Relaxed structures: BaCaTi2O6

One point defect at a time was put into BaCaTi2O6: O vacancy (3-fold site); Ti vacancy. The perfect cell has 30 atoms. Its lattice was held, and the atoms relaxed.

A neutral O vacancy (3-fold site) in BaCaTi2O6 (Amm2), 30-atom cell, spin-polarized, relaxed in r2SCAN (VASP):
{"group": "Amm2", "cell": {"a": 7.818, "b": 16.736, "c": 5.618}, "sites": [["Ba", "2b", 0.5, 0, 0.0023], ["Ba", "4e", 0.5, 0.1677, 0.5025], ["Ca", "2a", 0, 0, 0.9984], ["Ca", "4d", 0, 0.1705, 0.4871], ["O", "2b", 0.5, 0, 0.5085], ["O", "4d", 0, 0.1813, 0.0125], ["O", "4e", 0.5, 0.1584, 0.0044], ["O", "8f", 0.215, 0.0814, 0.2595], ["O", "8f", 0.2152, 0.0822, 0.7517], ["O", "8f", 0.2533, 0.2499, 0.2562], ["Ti", "4c", 0.243, 0, 0.5009], ["Ti", "8f", 0.2407, 0.1677, 0.9987]]}

A neutral O vacancy (3-fold site) in BaCaTi2O6 (Amm2), 30-atom cell, spin-polarized, relaxed in PBE (VASP):
{"group": "Amm2", "cell": {"a": 7.843, "b": 16.9, "c": 5.712}, "sites": [["Ba", "2b", 0.5, 0, 0.9987], ["Ba", "4e", 0.5, 0.1686, 0.498], ["Ca", "2a", 0, 0, 0.9956], ["Ca", "4d", 0, 0.1727, 0.4598], ["O", "2b", 0.5, 0, 0.5147], ["O", "4d", 0, 0.1815, 0.0245], ["O", "4e", 0.5, 0.1578, 0.0086], ["O", "8f", 0.2139, 0.0811, 0.269], ["O", "8f", 0.2177, 0.0819, 0.7604], ["O", "8f", 0.2544, 0.2489, 0.7591], ["Ti", "4c", 0.2475, 0, 0.4969], ["Ti", "8f", 0.2414, 0.1672, 0.9875]]}

A neutral Ti vacancy in BaCaTi2O6 (Amm2), 30-atom cell, relaxed in r2SCAN (VASP):
29
Lattice="0 0 -5.6179 7.8182 0 0 0 -8.3679 2.8089" pbc="T T T"
Ba 4.137 0 -5.558
Ca 0.055 0 -5.399
O 6.276 -1.589 -4.377
O 1.585 -1.411 -4.22
O 0.067 -5.174 -3.038
O 3.942 -5.755 -2.906
Ba 3.97 -2.67 -2.875
Ti 1.928 -5.543 -2.804
O 3.653 0 -2.822
Ti 6.01 -5.48 -2.748
Ca 0.029 -2.777 -2.718
Ti 1.921 0 -2.745
O 6.878 0 -1.886
O 5.847 -3.988 -1.686
O 6.276 -6.779 -1.568
O 6.143 -1.23 -1.557
O 2.109 -4.186 -1.529
O 1.63 -1.379 -1.455
O 1.585 -6.957 -1.411
O 0.067 -3.194 -0.229
Ba 3.97 -5.697 -0.066
O 3.942 -2.613 -0.097
Ti 1.928 -2.825 0.005
Ca 0.029 -5.59 0.091
Ti 6.01 -2.888 0.061
O 5.847 -4.38 1.123
O 6.143 -7.138 1.252
O 2.109 -4.182 1.28
O 1.63 -6.988 1.354

A neutral Ti vacancy in BaCaTi2O6 (Amm2), 30-atom cell, relaxed in PBE (VASP):
29
Lattice="0 0 -5.7122 7.8428 0 0 0 -8.45 2.8561" pbc="T T T"
Ba 4.183 0 -5.627
Ca 0.078 0 -5.482
O 6.3 -1.605 -4.477
O 1.593 -1.43 -4.33
O 0.066 -5.211 -3.114
O 3.934 -5.834 -2.96
Ba 3.98 -2.689 -2.904
O 3.662 0 -2.881
Ti 1.955 -5.608 -2.797
Ti 6.046 -5.523 -2.785
Ti 1.926 0 -2.768
Ca 0.036 -2.813 -2.714
O 6.891 0 -1.862
O 5.844 -4.032 -1.716
O 6.3 -6.845 -1.621
O 2.126 -4.242 -1.574
O 6.134 -1.25 -1.597
O 1.593 -7.02 -1.474
O 1.624 -1.395 -1.528
O 0.066 -3.239 -0.258
O 3.934 -2.616 -0.103
Ba 3.98 -5.761 -0.048
Ca 0.036 -5.637 0.142
Ti 6.046 -2.927 0.071
Ti 1.955 -2.842 0.059
O 5.844 -4.418 1.14
O 6.134 -7.2 1.259
O 1.624 -7.055 1.328
O 2.126 -4.208 1.282
